Relaxed structures: GaAlAsSb

In GaAlAsSb, every Al atom was replaced by B or In. Each began in the structure of GaAlAsSb, and the atoms and the lattice relaxed within its symmetry.

GaBAsSb (P3m1), unstable to distortion according to a learned potential, relaxed in PBEsol (VASP):
{"group": "P3m1", "cell": {"a": 3.302, "c": 8.256}, "sites": [["As", "1c", "2/3", "1/3", 0.0914], ["B", "1a", 0, 0, 0.0134], ["Ga", "1c", "2/3", "1/3", 0.4136], ["Sb", "1a", 0, 0, 0.7295]]}
